Relaxed structures: SrFe2O3

Films of SrFe2O3 with (100) faces were cut to different thicknesses. Each has the bulk's composition, and bare surfaces. Indices refer to the conventional cell of the ordered crystal (Cmmm). The in-plane lattice was held at the bulk's, and all atoms relaxed.

The (100) surface of SrFe2O3 (Cmmm), 3.8 Å film, spin-polarized, relaxed in PBEsol (Quantum ESPRESSO):
12
Lattice="3.4639 0 0 0 11.4352 0 0 0 14.923" pbc="T T F"
O 0 3.757 6.415
O 0 7.678 6.415
O 0 0 6.529
Fe 0 1.886 6.539
Sr 1.732 5.718 6.533
Fe 0 9.549 6.539
Sr 1.732 0 8.39
Fe 0 3.832 8.384
O 0 5.718 8.394
Fe 0 7.603 8.384
O 0 1.961 8.508
O 0 9.474 8.508

The (100) surface of SrFe2O3 (Cmmm), 5.8 Å film, spin-polarized, relaxed in PBEsol (Quantum ESPRESSO):
18
Lattice="3.4639 0 0 0 11.4352 0 0 0 16.8461" pbc="T T F"
O 0 0 6.423
Fe 0 1.889 6.484
O 0 3.804 6.532
O 0 7.631 6.532
Fe 0 9.546 6.484
Sr 1.732 5.718 6.56
Sr 1.732 0 8.423
O 0 1.939 8.423
Fe 0 3.795 8.423
O 0 5.718 8.423
Fe 0 7.64 8.423
O 0 9.496 8.423
O 0 3.804 10.314
Sr 1.732 5.718 10.286
O 0 7.631 10.314
O 0 0 10.423
Fe 0 1.889 10.362
Fe 0 9.546 10.362

The (100) surface of SrFe2O3 (Cmmm), 7.7 Å film, spin-polarized, relaxed in PBEsol (Quantum ESPRESSO):
24
Lattice="3.4639 0 0 0 11.4352 0 0 0 18.7691" pbc="T T F"
O 0 0 6.452
Fe 0 1.88 6.535
O 0 3.771 6.544
O 0 7.664 6.544
Fe 0 9.555 6.535
Sr 1.732 5.718 6.575
Sr 1.732 0 8.38
Fe 0 3.796 8.423
O 0 5.718 8.384
Fe 0 7.639 8.423
O 0 1.914 8.486
O 0 9.522 8.486
Fe 0 1.921 10.346
O 0 3.804 10.283
O 0 7.631 10.283
Fe 0 9.514 10.346
O 0 0 10.385
Sr 1.732 5.718 10.389
Sr 1.732 0 12.195
O 0 1.946 12.225
Fe 0 3.837 12.235
Fe 0 7.598 12.235
O 0 9.489 12.225
O 0 5.718 12.317
